Relaxed structures: GaAlN2

In GaAlN2, every N atom was replaced by P or As. Each began in the structure of GaAlN2, and the atoms and the lattice relaxed within its symmetry.

GaAlP2 (I-42d), relaxed in LDA (GPAW):
{"group": "I-42d", "cell": {"a": 5.436, "c": 10.879}, "sites": [["Al", "4b", 0, 0, 0.5], ["Ga", "4a", 0, 0, 0], ["P", "8d", 0.2488, 0.75, 0.625]]}

GaAlAs2 (I-42d), relaxed in LDA (GPAW):
{"group": "I-42d", "cell": {"a": 5.634, "c": 11.274}, "sites": [["Al", "4b", 0, 0, 0.5], ["As", "8d", 0.2495, 0.75, 0.625], ["Ga", "4a", 0, 0, 0]]}
